InGa2Al2P3Sb2 (Cm)

This crystal was derived from Ga3Al2P3Sb2 (Imm2; itself made from GaP by substitution) by replacing 33.3% of the Ga by In in an ordered pattern.

The geometry is from HSE06 (our DFT code, 420 eV cutoff) under symmetry constraints. Values from r2SCAN (our DFT code) and the machine-learned potential MACE-MPA-0 follow a separate relaxation.

Computing times, on virtual CPUs of a shared Intel Xeon server
Method | k-points | One run
HSE06 (our DFT code) | 4×4×4 | 4.3 min on 2 CPUs
r2SCAN (our DFT code) | 6×6×6 | 3.8 min on 2 CPUs
r2SCAN+D3(BJ) (our DFT code) | 6×6×6 | 3.1 min on 1 CPU
DSH (VASP) | 3×3×3 | not given
MACE-MPA-0 | n/a | under 1 s on 1 CPU
One run is the wall time to compute the 10-atom cell from scratch, at fixed geometry with those k-points, plus any analysis of its bands, orbitals and charges, which differs between methods. One run of DSH (VASP) leaves out the run for its permittivity. Semilocal runs correct the energies, forces and stresses of HSE06 (our DFT code) for a coarse k-mesh, and a single run's time leaves them out.

Spin-orbit coupling is left out of the properties listed below, though the crystal holds Sb. The formation energy's elemental references include orthorhombic P. The HSE06 k-mesh is coarse, which can put its gap about 0.05 eV off.

The crystal is monoclinic (Cm). Its primitive cell in extended XYZ format, in Å:
10
Lattice="0 -4.0948 0 0.0129 0 5.7608 -10.3666 2.0474 2.8574" pbc="T T T"
Al -1.812 0 5.865
Al -8.554 -2.047 2.96
P -1.882 -2.047 1.412
P 0.009 0 4.311
P -8.608 0 4.249
In -6.426 0 5.554
Ga -3.875 -2.047 2.703
Ga -0.043 -2.047 2.964
Sb -6.268 -2.047 7.363
Sb -3.94 0 4.292

Property | Method and value
Band gap (eV) | HSE06 gives 0.72, r2SCAN gives 0.40
Formation energy (eV/atom) | HSE06 gives −0.389, r2SCAN gives −0.392, MACE-MPA-0 gives −0.302
Volume per atom (Å³) | HSE06 gives 24.47, r2SCAN gives 24.48, MACE-MPA-0 gives 24.83
Bulk modulus (GPa) | MACE-MPA-0 gives 65

In HSE06 the gap is direct. BEEF-vdW typically makes a semiconductor's gap 0.9 eV too narrow. BEEF-vdW in the program VASP disagrees on the band gap, giving 0.06 eV. PBEsol in our DFT code disagrees on the band gap, giving 0.06 eV.

At 0 K, HSE06 finds no imaginary vibration at the zone centre. Its HSE06 energy of mixing from Ga3Al2P3Sb2 and In3Al2P3Sb2 in the Imm2 structure is +12 meV/atom.